Relaxed structures: La6GeAs3S2

One point defect at a time was put into La6GeAs3S2: As vacancy (site 1 of 2); S interstitial; Ge interstitial. The perfect cell has 36 atoms. Its lattice was held, and the atoms relaxed.

La6GeAs3S2 (P-1), relaxed in r2SCAN:
{"group": "P-1", "cell": {"a": 4.334, "b": 8.655, "c": 9.669, "alpha": 102.93, "beta": 102.95, "gamma": 90.0}, "sites": [["As", "1c", 0, 0.5, 0], ["As", "2i", 0.3318, 0.17, 0.6636], ["Ge", "1a", 0, 0, 0], ["La", "2i", 0.1659, 0.0815, 0.3316], ["La", "2i", 0.1659, 0.5835, 0.3319], ["La", "2i", 0.4992, 0.7507, 0.9984], ["S", "2i", 0.3307, 0.6623, 0.6617]]}

La6GeAs3S2 (P-1), relaxed in PBEsol:
{"group": "P-1", "cell": {"a": 4.268, "b": 8.516, "c": 9.529, "alpha": 102.87, "beta": 102.94, "gamma": 90.0}, "sites": [["As", "1c", 0, 0.5, 0], ["As", "2i", 0.3325, 0.1698, 0.6649], ["Ge", "1a", 0, 0, 0], ["La", "2i", 0.1667, 0.0838, 0.3337], ["La", "2i", 0.1668, 0.5817, 0.3337], ["La", "2i", 0.4987, 0.7485, 0.9974], ["S", "2i", 0.3317, 0.6637, 0.6629]]}

A neutral As vacancy (site 1 of 2) in La6GeAs3S2 (P-1), 36-atom cell, relaxed in r2SCAN:
{"group": "P-1", "cell": {"a": 9.669, "b": 9.68, "c": 12.249, "alpha": 108.36, "beta": 90.03, "gamma": 107.48}, "sites": [["As", "2i", 0.0001, 0.3315, 0.8316], ["As", "2i", 0.3342, 0.109, 0.2814], ["As", "2i", 0.3342, 0.44, 0.612], ["As", "2i", 0.3359, 0.776, 0.9458], ["Ge", "1a", 0, 0, 0], ["Ge", "2i", 0.0003, 0.3349, 0.3354], ["La", "2i", 0.0014, 0.3338, 0.0836], ["La", "2i", 0.0018, 0.6628, 0.4161], ["La", "2i", 0.0023, 0.9989, 0.7542], ["La", "2i", 0.3316, 0.7776, 0.1938], ["La", "2i", 0.3318, 0.442, 0.3611], ["La", "2i", 0.3319, 0.7772, 0.6956], ["La", "2i", 0.3319, 0.4438, 0.8611], ["La", "2i", 0.3326, 0.1099, 0.0282], ["La", "2i", 0.3412, 0.1145, 0.529], ["S", "2i", 0.3371, 0.1139, 0.7764], ["S", "2i", 0.3378, 0.4478, 0.1108], ["S", "2i", 0.34, 0.7827, 0.4444]]}

A neutral As vacancy (site 1 of 2) in La6GeAs3S2 (P-1), 36-atom cell, relaxed in PBEsol:
{"group": "P-1", "cell": {"a": 9.525, "b": 9.529, "c": 12.057, "alpha": 90.07, "beta": 108.32, "gamma": 107.43}, "sites": [["As", "2i", 0.0603, 0.6673, 0.8883], ["As", "2i", 0.1685, 0.9999, 0.6681], ["As", "2i", 0.2759, 0.3347, 0.4455], ["As", "2i", 0.3911, 0.6674, 0.2187], ["Ge", "1f", 0.5, 0, 0.5], ["Ge", "2i", 0.1632, 0.9997, 0.1641], ["La", "2i", 0.056, 0.6662, 0.1393], ["La", "2i", 0.0571, 0.6664, 0.638], ["La", "2i", 0.1647, 0.9976, 0.4168], ["La", "2i", 0.1659, 0.0031, 0.916], ["La", "2i", 0.2768, 0.3333, 0.6946], ["La", "2i", 0.2788, 0.3341, 0.1952], ["La", "2i", 0.3864, 0.6568, 0.9699], ["La", "2i", 0.3884, 0.6657, 0.4721], ["La", "2i", 0.4995, 0.0037, 0.2532], ["S", "2i", 0.0532, 0.6633, 0.3889], ["S", "2i", 0.2816, 0.339, 0.9448], ["S", "2i", 0.3874, 0.664, 0.7232]]}

A neutral S interstitial in La6GeAs3S2 (P-1), 36-atom cell, relaxed in r2SCAN:
37
Lattice="1.9808 4.334 -8.4255 -9.4235 -2.167 0.0066 -1.9808 8.668 8.4255" pbc="T T T"
S -4.818 4.368 -5.345
La -1.971 4.347 -4.9
As 0.995 4.373 -4.229
La -5.446 2.186 -3.505
La -5.462 6.501 -3.478
S -2.507 2.17 -2.854
S -2.522 6.524 -2.841
La 0.445 2.204 -2.238
La 0.466 6.528 -2.095
As -5.77 -0.013 -1.58
As -5.957 4.313 -1.406
As -5.88 8.661 -1.428
La -2.98 0.016 -0.706
La -3.007 4.347 -0.69
La -2.919 8.675 -0.684
Ge -0.147 4.499 -0.041
Ge -9.399 6.571 0.015
Ge -9.426 10.781 0.025
S -8.19 -0.294 0.317
La -6.525 2.064 0.668
La -6.445 6.484 0.691
La -6.319 10.76 0.705
As -3.582 2.176 1.423
As -3.512 6.508 1.441
As -3.419 10.847 1.447
La -9.901 4.35 2.102
La -0.642 2.243 2.203
La -9.854 8.648 2.15
S -6.908 4.302 2.825
S -6.866 8.662 2.837
La -3.986 4.352 3.519
La -3.925 8.657 3.503
As -1.007 4.391 4.242
As -10.387 6.5 4.208
La -7.405 6.486 4.897
S -4.458 6.509 5.584
La -10.885 4.336 6.309

A neutral S interstitial in La6GeAs3S2 (P-1), 36-atom cell, relaxed in PBEsol:
37
Lattice="1.9466 4.2676 -8.2902 -9.2873 -2.1338 0.0003 -1.9466 8.5353 8.2902" pbc="T T T"
Ge -7.346 2.115 -8.254
La 1.33 6.448 -6.042
S -4.789 4.298 -5.304
La -1.971 4.275 -4.812
As 0.961 4.274 -4.151
As -8.325 6.457 -4.078
La -5.362 2.139 -3.472
La -5.364 6.416 -3.424
S -2.487 2.125 -2.81
S -2.471 6.404 -2.771
La 0.414 2.11 -2.285
La 0.466 6.409 -2.073
As -5.721 -0.017 -1.552
As -5.87 4.253 -1.388
As -5.814 8.56 -1.384
La -2.943 0.001 -0.714
La -2.976 4.264 -0.704
La -2.894 8.538 -0.687
Ge -0.068 4.3 -0.022
Ge -9.257 6.423 0.01
S -8.155 -0.059 0.255
La -6.342 2.076 0.683
La -6.328 6.401 0.699
La -6.271 10.697 0.705
As -3.476 2.144 1.407
As -3.422 6.383 1.402
As -3.384 10.679 1.416
La -9.731 4.25 2.089
La -9.708 8.524 2.102
S -6.799 4.237 2.765
S -6.78 8.544 2.767
La -3.898 8.514 3.436
La -3.931 4.281 3.491
As -10.23 6.359 4.092
La -7.281 6.383 4.792
S -4.388 6.411 5.504
La -10.736 4.292 6.209

A neutral Ge interstitial in La6GeAs3S2 (P-1), 36-atom cell, relaxed in r2SCAN:
37
Lattice="1.9808 4.334 -8.4255 -9.4235 -2.167 0.0066 -1.9808 8.668 8.4255" pbc="T T T"
La 1.446 6.55 -6.154
S -4.858 4.359 -5.33
La -1.995 4.352 -4.906
As 0.982 4.371 -4.256
As -8.418 6.542 -4.156
La -5.5 2.173 -3.474
La -5.448 6.512 -3.439
S -2.624 2.148 -2.868
S -2.496 6.507 -2.806
La 0.254 2.123 -2.528
La -8.923 4.346 -2.086
As -5.96 -0.01 -1.454
As -5.926 4.33 -1.374
As -5.899 8.685 -1.38
La -3.017 0.012 -0.686
La -2.987 4.324 -0.686
La -2.926 8.665 -0.675
Ge 0.017 4.265 -0.081
Ge -8.106 -0.011 0.045
Ge 0.002 0.061 -0.043
Ge -9.393 6.503 0
La -6.433 6.505 0.719
La -6.387 2.22 0.804
La -6.376 10.781 0.797
As -3.465 6.473 1.424
As -3.449 10.839 1.447
As -3.469 2.192 1.463
La -9.86 4.299 2.09
La -9.868 8.67 2.071
S -6.882 4.341 2.883
S -6.905 8.646 2.867
La -3.957 8.622 3.482
La -3.942 4.363 3.558
As -10.383 6.422 4.113
La -7.448 6.489 4.934
S -4.488 6.515 5.607
La -10.898 4.347 6.327

A neutral Ge interstitial in La6GeAs3S2 (P-1), 36-atom cell, relaxed in PBEsol:
37
Lattice="1.9466 4.2676 -8.2902 -9.2873 -2.1338 0.0003 -1.9466 8.5353 8.2902" pbc="T T T"
La -7.851 4.318 -6.064
S -4.813 4.289 -5.285
La -1.993 4.288 -4.823
As 0.954 4.306 -4.187
As -8.3 6.445 -4.1
La -5.421 2.146 -3.445
La -5.36 6.415 -3.41
S -2.601 2.115 -2.814
S -2.46 6.407 -2.76
La 0.226 2.087 -2.485
La 0.48 6.416 -2.083
As -5.899 -0.008 -1.423
As -5.853 4.27 -1.364
As -5.824 8.543 -1.361
La -2.983 0.009 -0.683
La -2.954 4.266 -0.699
La -2.894 8.532 -0.681
Ge -9.263 2.073 -0.096
Ge 0.007 0.049 -0.037
Ge -9.255 6.404 -0.006
Ge -7.942 -0.013 0.058
La -6.322 6.405 0.724
La -6.276 2.215 0.806
La -6.265 10.587 0.807
As -3.4 2.164 1.433
As -3.399 6.374 1.399
As -3.378 10.67 1.427
La -9.706 4.224 2.055
La -9.712 8.539 2.051
S -6.789 4.285 2.828
S -6.811 8.504 2.825
La -3.915 8.486 3.445
La -3.897 4.297 3.515
As -10.226 6.32 4.043
La -7.323 6.38 4.838
S -4.419 6.419 5.532
La -1.457 6.417 6.204
